Relaxed structures: Ti2C

One point defect at a time was put into Ti2C: Ti vacancy; Ti interstitial; O interstitial. The perfect cell has 24 atoms. Its lattice was held, and the atoms relaxed.

Ti2C (Fd-3m), relaxed in PBE (VASP):
{"group": "Fd-3m", "origin": 2, "cell": {"a": 8.636}, "sites": [["C", "16c", 0, 0, 0], ["Ti", "32e", 0.0062, 0.0062, 0.2438]]}

A neutral Ti vacancy in Ti2C (Fd-3m), 24-atom cell, relaxed in PBE (VASP):
23
Lattice="0 -4.3182 -4.3182 0 -4.3182 4.3182 -8.6364 0 0" pbc="T T T"
Ti -7.649 -5.299 -3.276
Ti -3.164 -5.44 -3.192
C -7.489 -3.237 -3.237
Ti -5.394 -3.181 -3.181
Ti -7.517 -3.199 -1.153
Ti -3.164 -7.511 -1.122
Ti -1.108 -5.467 -1.148
C -3.206 -5.395 -1.076
C -5.408 -3.237 -1.07
C -7.586 -1.082 -1.082
Ti -5.452 -1.124 -1.124
Ti -7.649 -7.594 -0.981
Ti -5.337 -5.347 -1.029
Ti -3.298 -3.287 -1.023
Ti -1.047 -0.981 -0.981
Ti -3.298 -5.341 1.032
Ti -5.368 -3.281 1.037
Ti -7.517 -5.471 1.119
C -5.408 -5.388 1.081
C -3.257 -3.233 1.085
Ti -1.147 -3.232 1.086
C -1.074 -1.146 1.082
C -1.074 -3.236 3.172

A neutral Ti interstitial in Ti2C (Fd-3m), 24-atom cell, relaxed in PBE (VASP):
25
Lattice="0 -4.3182 -4.3182 0 -4.3182 4.3182 -8.6364 0 0" pbc="T T T"
Ti -7.469 -5.334 -3.28
Ti -0.924 -3.298 -3.298
C -7.485 -3.204 -3.204
Ti -5.393 -3.193 -3.193
Ti -4.852 -5.578 -1.26
Ti -0.894 -5.475 -1.157
Ti -5.282 -1.163 -1.163
C -2.892 -5.405 -1.086
C -5.326 -3.332 -1.105
Ti -3.15 -3.305 -1.062
Ti -7.551 -2.987 -1.079
Ti -7.469 -7.598 -1.016
C -7.38 -0.982 -0.982
Ti -0.918 -1.025 -1.025
Ti -6.79 -5.09 -0.772
C -5.326 -5.423 0.986
Ti -3.15 -5.381 1.013
Ti -5.198 -3.34 0.978
C -3.079 -3.274 1.045
Ti -0.979 -3.228 1.09
Ti -2.987 -1.164 1.088
C -0.921 -1.1 1.061
Ti -7.551 -5.397 1.331
C -0.921 -3.258 3.219
Ti -2.987 -3.23 3.155

A neutral O interstitial in Ti2C (Fd-3m), 24-atom cell, relaxed in PBE (VASP):
{"group": "P2/m", "cell": {"a": 6.107, "b": 6.107, "c": 8.636, "beta": 90.0}, "sites": [["C", "1b", 0, 0.5, 0], ["C", "1c", 0, 0, 0.5], ["C", "1e", 0.5, 0.5, 0], ["C", "1g", 0.5, 0, 0.5], ["C", "4o", 0.248, 0.2513, 0.2514], ["O", "1d", 0.5, 0, 0], ["Ti", "2m", 0.0108, 0, 0.2582], ["Ti", "2m", 0.4839, 0, 0.251], ["Ti", "2n", 0.0099, 0.5, 0.242], ["Ti", "2n", 0.4875, 0.5, 0.2468], ["Ti", "4o", 0.2514, 0.237, 0.495], ["Ti", "4o", 0.2552, 0.2594, 0.0081]]}
